Relaxed structures from a DFT study of Hf on Al's site in AlF3 (R-3c)

They can include metastable forms and reference structures, such as a clean host or a free molecule. Learned potentials proposed many of the starting structures, and made any amorphous part.

A periodic cell (Al15F48Hf, charge -3), relaxed in HSE06:
64
Lattice="-4.884 -8.4593 0 -9.768 0 0 -4.884 -2.8198 -8.323" pbc="T T T"
Al -14.708 -11.257 -8.314
Al -12.279 -7.018 -8.317
Al -7.372 -6.959 -8.314
F -17.428 -10.168 -7.383
F -14.283 -9.84 -7.258
F -16.101 -8.026 -7.302
F -13.747 -7.345 -7.311
F -8.786 -7.286 -7.327
F -8.712 -3.859 -7.345
F -6.374 -3.116 -7.257
F -11.403 -8.041 -7.221
F -11.87 -5.659 -7.243
F -6.929 -5.602 -7.223
F -10.965 -3.366 -7.082
F -13.776 -4.016 -6.92
Al -9.793 -8.74 -6.513
Al -14.721 -8.417 -6.256
Al -7.334 -4.145 -6.257
Al -12.224 -4.257 -6.189
F -15.17 -6.984 -5.261
F -15.692 -9.474 -5.181
F -13.302 -8.756 -5.209
F -8.361 -8.807 -5.191
F -10.148 -7.074 -5.24
F -8.39 -5.198 -5.173
F -5.941 -4.507 -5.156
F -7.809 -2.771 -5.192
F -10.847 -9.512 -5.121
F -13.214 -5.327 -5.096
F -10.854 -4.644 -5.112
F -12.586 -2.873 -5.082
Al -7.38 -9.839 -4.181
Al -9.85 -5.732 -4.156
Al -4.946 -5.606 -4.175
Al -12.256 -9.823 -4.147
F -13.757 -6.708 -3.26
F -6.417 -5.931 -3.178
F -8.822 -1.793 -3.195
F -11.876 -8.475 -3.108
F -6.97 -8.437 -3.124
F -8.782 -6.707 -3.11
F -11.25 -6.108 -3.119
F -9.497 -4.256 -3.083
F -4.542 -4.209 -3.084
F -6.376 -2.482 -3.088
F -11.252 -2.421 -3.107
F -3.932 -1.746 -3.145
Al -7.365 -7.02 -2.078
Al -9.813 -2.758 -2.069
Al -4.929 -2.783 -2.068
Al -12.44 -7.095 -1.945
F -12.562 -5.34 -1.208
F -5.953 -7.27 -1.126
F -7.803 -5.604 -1.057
F -8.383 -3.245 -1.108
F -5.262 -1.368 -1.067
F -10.19 -1.336 -1.122
F -8.363 -8.067 -1.024
F -10.753 -7.367 -1.019
F -5.927 -3.84 -1
F -10.792 -3.735 -0.96
F -3.479 -3.022 -1.038
F -7.71 -0.912 -0.647
Hf -14.115 -8.105 -0.011

A periodic cell (Al15F48Hf, charge -2, net moment 1 μB), relaxed in HSE06:
64
Lattice="-4.884 -8.4593 0 -9.768 0 0 -4.884 -2.8198 -8.323" pbc="T T T"
F -14.242 -9.891 -7.265
F -9.268 -9.848 -7.285
F -11.164 -8.142 -7.283
F -13.596 -7.41 -7.318
F -8.704 -7.379 -7.279
F -11.195 -3.2 -7.327
F -16.049 -8.131 -7.242
F -11.698 -5.7 -7.248
F -6.905 -5.679 -7.199
F -13.604 -4.1 -7.162
F -8.803 -3.888 -7.222
F -6.428 -3.012 -6.994
Al -14.595 -8.465 -6.252
Al -9.697 -8.513 -6.282
Al -12.169 -4.268 -6.236
Al -7.345 -4.236 -6.2
F -13.13 -8.817 -5.285
F -15.606 -9.502 -5.191
F -10.722 -9.544 -5.195
F -8.291 -8.823 -5.194
F -14.977 -7.059 -5.215
F -10.128 -7.056 -5.215
F -8.321 -5.321 -5.181
F -10.729 -4.565 -5.23
F -5.838 -4.608 -5.226
F -12.57 -2.825 -5.233
F -13.12 -5.339 -5.112
F -7.754 -2.9 -5.076
Al -14.621 -5.648 -4.168
Al -7.26 -1.422 -4.181
Al -9.762 -5.593 -4.137
Al -12.152 -1.431 -4.15
F -6.373 -5.934 -3.261
F -11.722 -8.423 -3.194
F -6.967 -8.406 -3.19
F -11.187 -2.522 -3.186
F -8.671 -1.738 -3.247
F -13.646 -6.709 -3.097
F -8.79 -6.691 -3.135
F -11.216 -5.977 -3.147
F -9.366 -4.215 -3.113
F -4.449 -4.244 -3.137
F -6.234 -2.457 -3.099
F -3.836 -1.785 -3.137
Al -12.182 -7.061 -2.089
Al -7.341 -7 -2.145
Al -4.818 -2.84 -2.075
Al -9.711 -2.584 -1.925
F -5.872 -7.162 -1.249
F -8.077 -3.249 -1.162
F -13.055 -8.172 -1.088
F -8.427 -7.935 -1.065
F -10.749 -7.389 -1.052
F -7.724 -5.616 -1.073
F -3.421 -3.254 -1.065
F -12.596 -5.677 -1.022
F -10.742 -3.995 -1.018
F -5.758 -3.937 -1.011
F -5.216 -1.423 -1.041
F -2.011 -1.206 -0.766
Hf -9.98 -0.467 -0.331
Al -7.247 -4.251 -0.021
Al -12.146 -4.24 -0.004
Al -4.859 -0.004 -0.007

A periodic cell (Al15F48Hf, charge -1), relaxed in HSE06:
64
Lattice="-4.884 -8.4593 0 -9.768 0 0 -4.884 -2.8198 -8.323" pbc="T T T"
Hf -5.364 -2.836 -8.016
F -11.723 -10.187 -7.47
F -14.275 -9.929 -7.283
F -16.052 -8.232 -7.324
F -11.099 -7.949 -7.261
F -13.61 -7.462 -7.299
F -8.723 -7.448 -7.281
F -11.799 -5.635 -7.296
F -8.769 -3.945 -7.331
F -11.202 -3.207 -7.304
F -6.888 -5.873 -7.209
F -13.638 -3.992 -7.185
F -9.198 -9.839 -7.07
Al -7.156 -4.231 -6.379
Al -14.635 -8.517 -6.261
Al -9.746 -8.407 -6.181
Al -12.186 -4.256 -6.227
F -15.666 -9.549 -5.206
F -13.226 -8.857 -5.205
F -15.014 -7.097 -5.232
F -10.184 -7.001 -5.202
F -8.322 -5.272 -5.227
F -10.764 -4.54 -5.188
F -7.705 -2.856 -5.184
F -12.63 -2.82 -5.224
F -10.747 -9.467 -5.139
F -8.327 -8.743 -5.118
F -13.143 -5.336 -5.141
F -5.826 -4.619 -5.124
Al -14.619 -5.693 -4.158
Al -9.737 -5.614 -4.191
Al -7.317 -1.466 -4.179
Al -12.204 -1.435 -4.175
F -8.779 -6.724 -3.161
F -6.364 -6 -3.229
F -11.184 -2.551 -3.191
F -11.797 -8.51 -3.137
F -6.931 -8.504 -3.146
F -13.635 -6.762 -3.127
F -11.181 -6.026 -3.124
F -9.313 -4.265 -3.11
F -4.439 -4.301 -3.068
F -6.279 -2.508 -3.132
F -8.744 -1.804 -3.113
F -3.842 -1.823 -3.127
Al -7.363 -7.036 -2.163
Al -12.217 -7.135 -2.063
Al -9.778 -2.875 -2.108
Al -4.862 -2.863 -2.085
F -5.851 -7.354 -1.354
F -8.347 -8.129 -1.115
F -10.748 -7.436 -1.06
F -12.632 -5.693 -1.056
F -7.722 -5.625 -1.087
F -10.783 -3.967 -1.083
F -5.915 -3.885 -1.066
F -10.329 -1.506 -1.136
F -5.282 -1.44 -1.076
F -13.175 -8.18 -1.036
F -8.374 -3.174 -1.015
F -3.445 -3.215 -1.028
Al -12.192 -4.317 -0.01
Al -7.318 -4.237 -0.006
Al -4.863 -0.047 -0.01

A periodic cell (Al15F48Hf, charge -1), relaxed in DD-RSH-CAM:
64
Lattice="-4.884 -8.4593 0 -9.768 0 0 -4.884 -2.8198 -8.323" pbc="T T T"
Hf -5.36 -2.84 -8.033
F -11.702 -10.159 -7.499
F -14.378 -9.936 -7.277
F -15.975 -8.101 -7.326
F -11.03 -7.901 -7.285
F -13.53 -7.585 -7.297
F -8.661 -7.573 -7.283
F -11.92 -5.672 -7.268
F -8.71 -3.846 -7.324
F -11.142 -3.325 -7.316
F -7.053 -5.831 -7.219
F -13.585 -3.894 -7.182
F -9.271 -9.868 -7.011
Al -7.161 -4.226 -6.366
Al -14.624 -8.52 -6.26
Al -9.745 -8.414 -6.177
Al -12.188 -4.262 -6.231
F -15.73 -9.435 -5.215
F -13.29 -8.967 -5.192
F -14.885 -7.092 -5.243
F -10.069 -6.992 -5.225
F -8.378 -5.163 -5.217
F -10.822 -4.639 -5.19
F -7.584 -2.856 -5.172
F -12.506 -2.812 -5.237
F -10.82 -9.36 -5.14
F -8.394 -8.829 -5.092
F -13.212 -5.225 -5.131
F -5.91 -4.738 -5.136
Al -14.628 -5.695 -4.16
Al -9.743 -5.615 -4.194
Al -7.314 -1.462 -4.171
Al -12.204 -1.436 -4.176
F -8.729 -6.63 -3.167
F -6.313 -6.11 -3.24
F -11.117 -2.44 -3.192
F -11.914 -8.509 -3.132
F -7.062 -8.51 -3.145
F -13.588 -6.66 -3.117
F -11.135 -6.127 -3.142
F -9.445 -4.272 -3.102
F -4.577 -4.302 -3.072
F -6.214 -2.401 -3.131
F -8.672 -1.916 -3.106
F -3.778 -1.942 -3.132
Al -7.367 -7.042 -2.171
Al -12.215 -7.126 -2.067
Al -9.772 -2.872 -2.098
Al -4.864 -2.864 -2.085
F -5.908 -7.482 -1.385
F -8.401 -8.025 -1.106
F -10.799 -7.531 -1.061
F -12.5 -5.685 -1.059
F -7.598 -5.627 -1.109
F -10.849 -3.852 -1.075
F -5.972 -3.772 -1.054
F -10.189 -1.5 -1.127
F -5.15 -1.438 -1.08
F -13.225 -8.066 -1.035
F -8.425 -3.293 -1.008
F -3.514 -3.323 -1.029
Al -12.195 -4.307 -0.006
Al -7.308 -4.26 -0.004
Al -4.857 -0.044 -0.013
